Relaxed structures: Hg2SSe

In Hg2SSe, a fraction x of the Se atoms was replaced by Te. Every composition used one cell of 8 atoms with 2 of these sites, and the atoms and the lattice relaxed.

Hg2STe (Pmn21), relaxed in PBEsol (VASP):
{"group": "Pmn2_1", "cell": {"a": 4.378, "b": 7.586, "c": 7.168}, "sites": [["Hg", "2a", 0, 0.0697, 0.0276], ["Hg", "2a", 0, 0.3885, 0.4771], ["S", "2a", 0, 0.0661, 0.3856], ["Te", "2a", 0, 0.4082, 0.8688]]}
